Relaxed structures: Ba3Ti2O7

Hydrostatic pressure was applied to Ba3Ti2O7. The atoms and the lattice relaxed at each pressure.

Ba3Ti2O7 (Fmm2), relaxed in rev-vdW-DF2 (CP2K):
{"group": "Fmm2", "cell": {"a": 5.735, "b": 21.415, "c": 5.753}, "sites": [["Ba", "4a", 0, 0, 0.0007], ["Ba", "8c", 0, 0.1835, 0.9991], ["O", "4a", 0, 0, 0.4872], ["O", "8c", 0, 0.186, 0.488], ["O", "16e", 0.245, 0.0941, 0.7355], ["Ti", "8c", 0, 0.0947, 0.5144]]}

Ba3Ti2O7 (Fmm2), at 2.5 GPa, relaxed in PBEsol (our DFT code) (doubtful):
{"group": "Fmm2", "cell": {"a": 5.601, "b": 20.988, "c": 5.603}, "sites": [["Ba", "4a", 0, 0, 0.9977], ["Ba", "8c", 0, 0.184, 0.997], ["O", "4a", 0, 0, 0.4906], ["O", "8c", 0, 0.1876, 0.4909], ["O", "16e", 0.2485, 0.0948, 0.7405], ["Ti", "8c", 0, 0.0955, 0.5036]]}

Ba3Ti2O7 (Fmm2), at 2.5 GPa, relaxed in r2SCAN (our DFT code):
{"group": "Fmm2", "cell": {"a": 5.647, "b": 21.142, "c": 5.656}, "sites": [["Ba", "4a", 0, 0, 0.9993], ["Ba", "8c", 0, 0.1841, 0.9983], ["O", "4a", 0, 0, 0.489], ["O", "8c", 0, 0.1868, 0.4895], ["O", "16e", 0.2468, 0.0947, 0.738], ["Ti", "8c", 0, 0.0952, 0.5086]]}

Ba3Ti2O7 (Fmm2), at 5 GPa, relaxed in PBEsol (our DFT code):
{"group": "Fmm2", "cell": {"a": 5.567, "b": 20.877, "c": 5.567}, "sites": [["Ba", "4a", 0, 0, 0.0054], ["Ba", "8c", 0, 0.1844, 0.0054], ["O", "4a", 0, 0, 0.5058], ["O", "8c", 0, 0.1881, 0.5058], ["O", "16e", 0.2499, 0.0949, 0.2558], ["Ti", "8c", 0, 0.0957, 0.505]]}

Ba3Ti2O7 (Fmm2), at 7.5 GPa, relaxed in PBEsol (our DFT code):
{"group": "Fmm2", "cell": {"a": 5.54, "b": 20.764, "c": 5.54}, "sites": [["Ba", "4a", 0, 0, 0.0055], ["Ba", "8c", 0, 0.1848, 0.0055], ["O", "4a", 0, 0, 0.5056], ["O", "8c", 0, 0.1886, 0.5056], ["O", "16e", 0.25, 0.095, 0.7556], ["Ti", "8c", 0, 0.0958, 0.5054]]}

Ba3Ti2O7 (Fmm2), at 7.5 GPa, relaxed in r2SCAN (our DFT code):
{"group": "Fmm2", "cell": {"a": 5.576, "b": 20.94, "c": 5.576}, "sites": [["Ba", "4a", 0, 0, 0.0053], ["Ba", "8c", 0, 0.1849, 0.0053], ["O", "4a", 0, 0, 0.5059], ["O", "8c", 0, 0.1878, 0.5059], ["O", "16e", 0.2498, 0.095, 0.256], ["Ti", "8c", 0, 0.0955, 0.5045]]}
